Crystal record: LaCo2In2B (P4/mmm)

LaCo2In2B was derived from LaCo2Ga2B (P4/mmm) by replacing Ga by In.

Structure relaxed by r2SCAN in our DFT code. Relaxed separately: the hybrid HSE06 (our DFT code) and PBEsol (our DFT code).

Computing times, on virtual CPUs of a shared Intel Xeon server
Method | k-points | One run
r2SCAN (our DFT code) | 10×10×7 | 1.8 min on 2 CPUs
PBEsol (our DFT code) | 10×10×7 | 1.7 min on 1 CPU
r2SCAN+SOC (VASP) | 10×10×7 | not given
r2SCAN (our DFT code, second run) | 10×10×7 | 2.7 min on 1 CPU
HSE06 (our DFT code) | 8×8×6 | 1.7 min on 8 CPUs
PBEsol+DMFT (w2dynamics) | 10×10×8 | not given
One run is the wall time to compute the 6-atom cell from scratch, at fixed geometry with those k-points, plus any analysis of its bands, orbitals and charges, which differs between methods. DMFT's k-points and times are for primitive cells, which can have fewer atoms, and one run covers its bands and all the iterations of its loop.

r2SCAN tends to overstate a metal's moments. HSE06 tends to make a metal's bands too wide and its moments too large, so a GGA is often nearer to measurement. The density of states is a broadened average over interpolated bands, and can be 20% or more from the value at the Fermi level itself. Bulk LaCo2In2B was computed with parallel spins. At its relaxed geometry under PBEsol, the lower of two antiparallel starts ends within 15 meV per magnetic atom, so the true order is left open. That test may not hold for r2SCAN, which finds much larger moments.

The crystal is tetragonal (P4/mmm). Its primitive cell in POSCAR format:
LaCo2In2B
1.0
4.1447 0 0
0 0 -4.1447
0 6.0818 0
B Co In La
1 2 2 1
Direct
0 0 0.5
0 0.5 0.5
0.5 0 0.5
0.5 0.5 0.2428
0.5 0.5 0.7572
0 0 0

Formation energy (eV/atom): r2SCAN gives −0.224, PBEsol gives −0.242
Spin moment per atom (μB): r2SCAN gives 0.34, HSE06 gives 0.44, PBEsol gives 0.23
Volume per atom (Å³): r2SCAN gives 17.41, PBEsol gives 16.83
Bulk modulus (GPa): PBEsol gives 117
Density of states at E_F (states/eV per atom): r2SCAN gives 0.38, HSE06 gives 0.33, PBEsol gives 0.59

It has no band gap in r2SCAN, and the states at the Fermi level are mainly Co d and La d. It has none in HSE06 either. OFR2 in the program VASP has no result, as it failed a test of convergence. Dynamical mean-field theory (PBEsol+DMFT in w2dynamics; U = 7.3 eV and J = 0.88 eV on Co d; no 4f states) describes the paramagnet at 600 K. Such results depend on U and J. The paramagnet is a Fermi liquid. It has a mass enhancement of 1.6 and no large unscreened d moment.

At 0 K, r2SCAN finds no imaginary vibration at the zone centre, though the machine-learned potential PET-OMat-S finds it unstable, with imaginary vibration in a supercell of 48 atoms (down to 31i cm⁻¹).